Relaxed structures: Ga6PAs5

In Ga6PAs5, one Ga atom in 18 (site 3 of 6) was replaced by Be, Si or Hg. All runs used one cell of 36 atoms, in which the atoms and the lattice relaxed.

Ga6PAs5 (P3m1), relaxed in LDA (VASP):
{"group": "P3m1", "cell": {"a": 3.942, "c": 19.305}, "sites": [["As", "1a", 0, 0, 0.3781], ["As", "1a", 0, 0, 0.8735], ["As", "1b", "1/3", "2/3", 0.0417], ["As", "1c", "2/3", "1/3", 0.2099], ["As", "1c", "2/3", "1/3", 0.7054], ["Ga", "1a", 0, 0, 0.504], ["Ga", "1a", 0, 0, 0.9992], ["Ga", "1b", "1/3", "2/3", 0.1674], ["Ga", "1b", "1/3", "2/3", 0.6627], ["Ga", "1c", "2/3", "1/3", 0.3356], ["Ga", "1c", "2/3", "1/3", 0.831], ["P", "1b", "1/3", "2/3", 0.5415]]}

Be substituting for Ga (site 3 of 6) in Ga6PAs5 (P3m1), 1 in 18, relaxed in LDA (VASP):
{"group": "P31m", "cell": {"a": 6.798, "c": 19.153}, "sites": [["As", "1a", 0, 0, 0.0405], ["As", "2b", "1/3", "2/3", 0.0409], ["As", "3c", 0, 0.3123, 0.7009], ["As", "3c", 0, 0.3334, 0.2105], ["As", "3c", 0, 0.6656, 0.871], ["As", "3c", 0, 0.6673, 0.3802], ["Be", "1a", 0, 0, 0.6624], ["Ga", "1a", 0, 0, 0.1673], ["Ga", "2b", "1/3", "2/3", 0.1675], ["Ga", "2b", "1/3", "2/3", 0.6658], ["Ga", "3c", 0, 0.332, 0.8265], ["Ga", "3c", 0, 0.3336, 0.3375], ["Ga", "3c", 0, 0.6661, 0.9972], ["Ga", "3c", 0, 0.6717, 0.5081], ["P", "1a", 0, 0, 0.5497], ["P", "2b", "1/3", "2/3", 0.5428]]}

Si substituting for Ga (site 3 of 6) in Ga6PAs5 (P3m1), 1 in 18, relaxed in LDA (VASP):
{"group": "P31m", "cell": {"a": 6.843, "c": 19.268}, "sites": [["As", "1a", 0, 0, 0.9587], ["As", "2b", "1/3", "2/3", 0.9582], ["As", "3c", 0, 0.3267, 0.2963], ["As", "3c", 0, 0.3335, 0.7895], ["As", "3c", 0, 0.6644, 0.1274], ["As", "3c", 0, 0.6682, 0.6209], ["Ga", "1a", 0, 0, 0.8321], ["Ga", "2b", "1/3", "2/3", 0.3397], ["Ga", "2b", "1/3", "2/3", 0.832], ["Ga", "3c", 0, 0.3299, 0.1689], ["Ga", "3c", 0, 0.3342, 0.6635], ["Ga", "3c", 0, 0.6651, 0.4949], ["Ga", "3c", 0, 0.666, 0.0007], ["P", "1a", 0, 0, 0.4558], ["P", "2b", "1/3", "2/3", 0.4597], ["Si", "1a", 0, 0, 0.3383]]}

Hg substituting for Ga (site 3 of 6) in Ga6PAs5 (P3m1), 1 in 18, relaxed in LDA (VASP):
{"group": "P31m", "cell": {"a": 6.851, "c": 19.379}, "sites": [["As", "1a", 0, 0, 0.0426], ["As", "2b", "1/3", "2/3", 0.042], ["As", "3c", 0, 0.333, 0.2093], ["As", "3c", 0, 0.348, 0.7081], ["As", "3c", 0, 0.6647, 0.3765], ["As", "3c", 0, 0.6693, 0.875], ["Ga", "1a", 0, 0, 0.1677], ["Ga", "2b", "1/3", "2/3", 0.1675], ["Ga", "2b", "1/3", "2/3", 0.6632], ["Ga", "3c", 0, 0.3322, 0.3349], ["Ga", "3c", 0, 0.337, 0.8323], ["Ga", "3c", 0, 0.6662, 0.5027], ["Ga", "3c", 0, 0.6675, 0.0001], ["Hg", "1a", 0, 0, 0.6609], ["P", "1a", 0, 0, 0.5336], ["P", "2b", "1/3", "2/3", 0.5414]]}
